Relaxed structures: HAlO2

In HAlO2, every Al atom was replaced by Y or Au. Each began in the structure of HAlO2, and the atoms and the lattice relaxed within its symmetry.

HAuO2 (Pmn21), relaxed in PBE (VASP):
{"group": "Pmn2_1", "cell": {"a": 3.084, "b": 4.572, "c": 7.476}, "sites": [["Au", "2a", 0, 0.7314, 0.9953], ["H", "2a", 0, 0.8007, 0.4849], ["O", "2a", 0, 0.0084, 0.416], ["O", "2a", 0, 0.525, 0.5692]]}
